Relaxed structures: Al2TiO5

In Al2TiO5, one Ti atom in 6 was replaced by Ca or Zn. All runs used one cell of 48 atoms, in which the atoms and the lattice relaxed.

Ca substituting for Ti in Al2TiO5 (Cmcm), 1 in 6, relaxed in r2SCAN (VASP):
{"group": "Amm2", "cell": {"a": 9.752, "b": 10.901, "c": 9.457}, "sites": [["Al", "4c", 0.1876, 0, 0.4855], ["Al", "4c", 0.319, 0, 0.175], ["Al", "8f", 0.1958, 0.1733, 0.9731], ["Al", "8f", 0.3089, 0.1649, 0.6936], ["Ca", "2b", 0.5, 0, 0.4921], ["O", "2a", 0, 0, 0.5856], ["O", "2b", 0.5, 0, 0.0978], ["O", "4c", 0.0771, 0, 0.3104], ["O", "4c", 0.1813, 0, 0.0277], ["O", "4c", 0.3053, 0, 0.6481], ["O", "4c", 0.3192, 0, 0.3559], ["O", "4d", 0, 0.1662, 0.0642], ["O", "4e", 0.5, 0.1775, 0.6111], ["O", "8f", 0.1339, 0.1702, 0.7916], ["O", "8f", 0.1769, 0.1662, 0.5251], ["O", "8f", 0.3126, 0.1669, 0.1385], ["O", "8f", 0.3662, 0.1703, 0.8782], ["Ti", "2a", 0, 0, 0.1234], ["Ti", "4d", 0, 0.1684, 0.6543], ["Ti", "4e", 0.5, 0.1731, 0.0179]]}

Ca substituting for Ti in Al2TiO5 (Cmcm), 1 in 6, relaxed in PBEsol (VASP):
{"group": "Amm2", "cell": {"a": 9.729, "b": 10.93, "c": 9.474}, "sites": [["Al", "4c", 0.1873, 0, 0.486], ["Al", "4c", 0.3188, 0, 0.1754], ["Al", "8f", 0.1954, 0.1731, 0.9733], ["Al", "8f", 0.3091, 0.165, 0.6933], ["Ca", "2b", 0.5, 0, 0.493], ["O", "2a", 0, 0, 0.5855], ["O", "2b", 0.5, 0, 0.0969], ["O", "4c", 0.0774, 0, 0.3095], ["O", "4c", 0.181, 0, 0.0276], ["O", "4c", 0.3057, 0, 0.648], ["O", "4c", 0.32, 0, 0.3567], ["O", "4d", 0, 0.1662, 0.0643], ["O", "4e", 0.5, 0.1775, 0.6102], ["O", "8f", 0.1331, 0.1701, 0.7914], ["O", "8f", 0.1767, 0.1662, 0.5254], ["O", "8f", 0.3128, 0.1669, 0.1387], ["O", "8f", 0.3668, 0.1702, 0.8783], ["Ti", "2a", 0, 0, 0.1236], ["Ti", "4d", 0, 0.1686, 0.6536], ["Ti", "4e", 0.5, 0.1728, 0.0183]]}

Zn substituting for Ti in Al2TiO5 (Cmcm), 1 in 6, spin-polarized, relaxed in r2SCAN (VASP):
{"group": "Amm2", "cell": {"a": 9.564, "b": 10.874, "c": 9.375}, "sites": [["Al", "4c", 0.1941, 0, 0.4758], ["Al", "4c", 0.309, 0, 0.1898], ["Al", "8f", 0.1929, 0.1678, 0.9734], ["Al", "8f", 0.3119, 0.1674, 0.6924], ["O", "2a", 0, 0, 0.5687], ["O", "2b", 0.5, 0, 0.1003], ["O", "4c", 0.131, 0, 0.2901], ["O", "4c", 0.1813, 0, 0.0201], ["O", "4c", 0.3165, 0, 0.6469], ["O", "4c", 0.3596, 0, 0.3751], ["O", "4d", 0, 0.167, 0.0668], ["O", "4e", 0.5, 0.1736, 0.6069], ["O", "8f", 0.1337, 0.1659, 0.7879], ["O", "8f", 0.1832, 0.1663, 0.5207], ["O", "8f", 0.3126, 0.1656, 0.1448], ["O", "8f", 0.3667, 0.1676, 0.879], ["Ti", "2a", 0, 0, 0.1435], ["Ti", "4d", 0, 0.1662, 0.647], ["Ti", "4e", 0.5, 0.168, 0.0207], ["Zn", "2b", 0.5, 0, 0.5163]]}

Zn substituting for Ti in Al2TiO5 (Cmcm), 1 in 6, spin-polarized, relaxed in PBEsol (VASP):
{"group": "Amm2", "cell": {"a": 9.54, "b": 10.919, "c": 9.387}, "sites": [["Al", "4c", 0.1935, 0, 0.4763], ["Al", "4c", 0.3088, 0, 0.1894], ["Al", "8f", 0.1925, 0.1678, 0.9739], ["Al", "8f", 0.3126, 0.1673, 0.6919], ["O", "2a", 0, 0, 0.5695], ["O", "2b", 0.5, 0, 0.1003], ["O", "4c", 0.1296, 0, 0.2901], ["O", "4c", 0.1809, 0, 0.0201], ["O", "4c", 0.317, 0, 0.6465], ["O", "4c", 0.3591, 0, 0.375], ["O", "4d", 0, 0.1671, 0.0674], ["O", "4e", 0.5, 0.1748, 0.6063], ["O", "8f", 0.1329, 0.1661, 0.788], ["O", "8f", 0.1829, 0.1664, 0.5211], ["O", "8f", 0.3124, 0.1654, 0.1444], ["O", "8f", 0.3675, 0.1677, 0.8789], ["Ti", "2a", 0, 0, 0.1429], ["Ti", "4d", 0, 0.1663, 0.6465], ["Ti", "4e", 0.5, 0.1678, 0.0218], ["Zn", "2b", 0.5, 0, 0.5156]]}
